Relaxed structures: K2MgH4

In strained K2MgH4, one K atom in 18 was replaced by Ca, Sr or Eu. All runs used one cell of 63 atoms, in which the atoms and the lattice normal to the strained plane relaxed.

K2MgH4 (I4/mmm), under +3.6% of biaxial strain in the (001) plane, relaxed in PBEsol:
{"group": "I4/mmm", "cell": {"a": 4.135, "c": 13.174}, "sites": [["H", "4c", 0, 0.5, 0], ["H", "4e", 0, 0, 0.1497], ["K", "4e", 0, 0, 0.3573], ["Mg", "2a", 0, 0, 0]]}

Ca substituting for K in K2MgH4 (I4/mmm), under +3.6% of biaxial strain in the (001) plane, 1 in 18, spin-polarized, relaxed in PBEsol:
{"group": "I4mm", "cell": {"a": 12.406, "c": 13.142}, "sites": [["Ca", "2a", 0, 0, 0.3821], ["H", "2a", 0, 0, 0.1609], ["H", "2a", 0, 0, 0.8541], ["H", "4b", 0, 0.5, 0.4964], ["H", "8c", 0.1414, 0.1414, 0.3513], ["H", "8c", 0.1671, 0.1671, 0.6509], ["H", "8d", 0, 0.1517, 0.4998], ["H", "8d", 0, 0.1667, 0.0023], ["H", "8d", 0, 0.3309, 0.8488], ["H", "8d", 0, 0.3358, 0.1472], ["H", "16e", 0.164, 0.3296, 0.495], ["K", "2a", 0, 0, 0.6519], ["K", "8c", 0.1633, 0.1633, 0.8589], ["K", "8c", 0.1646, 0.1646, 0.1434], ["K", "8d", 0, 0.3316, 0.3546], ["K", "8d", 0, 0.3348, 0.6418], ["Mg", "2a", 0, 0, 0.0045], ["Mg", "8c", 0.1649, 0.1649, 0.5015], ["Mg", "8d", 0, 0.3344, 0.9978]]}

Sr substituting for K in K2MgH4 (I4/mmm), under +3.6% of biaxial strain in the (001) plane, 1 in 18, relaxed in PBEsol:
{"group": "I4mm", "cell": {"a": 12.406, "c": 13.175}, "sites": [["H", "2a", 0, 0, 0.1634], ["H", "2a", 0, 0, 0.8543], ["H", "4b", 0, 0.5, 0.4972], ["H", "8c", 0.1494, 0.1494, 0.3504], ["H", "8c", 0.1667, 0.1667, 0.6501], ["H", "8d", 0, 0.1556, 0.4977], ["H", "8d", 0, 0.166, 0.0034], ["H", "8d", 0, 0.3307, 0.8497], ["H", "8d", 0, 0.3354, 0.1478], ["H", "16e", 0.1649, 0.3308, 0.4965], ["K", "2a", 0, 0, 0.6496], ["K", "8c", 0.1637, 0.1637, 0.8587], ["K", "8c", 0.1669, 0.1669, 0.1423], ["K", "8d", 0, 0.3342, 0.3555], ["K", "8d", 0, 0.3347, 0.6418], ["Mg", "2a", 0, 0, 0.0047], ["Mg", "8c", 0.1664, 0.1664, 0.5012], ["Mg", "8d", 0, 0.3339, 0.9988], ["Sr", "2a", 0, 0, 0.371]]}

Eu substituting for K in K2MgH4 (I4/mmm), under +3.6% of biaxial strain in the (001) plane, 1 in 18, spin-polarized, relaxed in PBEsol:
{"group": "I4mm", "cell": {"a": 12.406, "c": 13.148}, "sites": [["Eu", "2a", 0, 0, 0.3781], ["H", "2a", 0, 0, 0.165], ["H", "2a", 0, 0, 0.8553], ["H", "4b", 0, 0.5, 0.4962], ["H", "8c", 0.1443, 0.1443, 0.3508], ["H", "8c", 0.1668, 0.1668, 0.6504], ["H", "8d", 0, 0.1515, 0.4972], ["H", "8d", 0, 0.1663, 0.0036], ["H", "8d", 0, 0.3302, 0.8491], ["H", "8d", 0, 0.3366, 0.1474], ["H", "16e", 0.1643, 0.33, 0.4956], ["K", "2a", 0, 0, 0.6516], ["K", "8c", 0.1633, 0.1633, 0.859], ["K", "8c", 0.1659, 0.1659, 0.1436], ["K", "8d", 0, 0.3329, 0.3545], ["K", "8d", 0, 0.3347, 0.6417], ["Mg", "2a", 0, 0, 0.006], ["Mg", "8c", 0.1657, 0.1657, 0.501], ["Mg", "8d", 0, 0.3343, 0.9983]]}
